Computed properties of SnZnTiTe4 (R3m)

This crystal was built from SnHgTiTe4 (R3m; itself made from SnSb2Te4 by substitution) by replacing Hg by Zn.

How was it computed?
Structure relaxed by rVV10 in a DFT program.

Computing times, on virtual CPUs of a shared Intel Xeon (Granite Rapids) server
Method | k-points | One run
rVV10 | 10×10×10 | 2.3 min on 16 CPUs
One run is the wall time to compute the 7-atom cell from scratch, at fixed geometry with those k-points, plus any analysis of its bands, orbitals and charges, which differs between methods.

A machine-learned potential finds that this structure, once disturbed, distorts and gains at least 33 meV per atom. The density of states is a broadened average over interpolated bands, and can be 20% or more from the value at the Fermi level itself. Bulk SnZnTiTe4 was computed with parallel spins. At its relaxed geometry under rVV10, one antiparallel start ends within 15 meV per magnetic atom, so the true order is left open. The geometry comes from the rVV10 functional, which tends to make lattice constants too large, by up to about 3%.

Where are the atoms?
The crystal is trigonal (R3m). Its primitive cell in extended XYZ format, in Å:
7
Lattice="2.0845 3.6105 0 -2.0845 3.6105 0 0 -2.407 14.1919" pbc="T T T"
Ti 0 2.407 4.066
Sn 0 4.814 14.042
Te 0 4.814 8.719
Te 0 0 5.581
Te 0 4.814 2.433
Te 0 0 12.298
Zn 0 2.407 9.628

What does the calculation predict?
Method | Formation energy (eV/atom) | Spin moment per atom (μB) | Volume per atom (Å³) | Density of states at E_F (states/eV per atom)
rVV10 | −0.361 | 0.04 | 30.52 | 0.42

It has no band gap in rVV10, and the states at the Fermi level are mainly Ti d and Te p.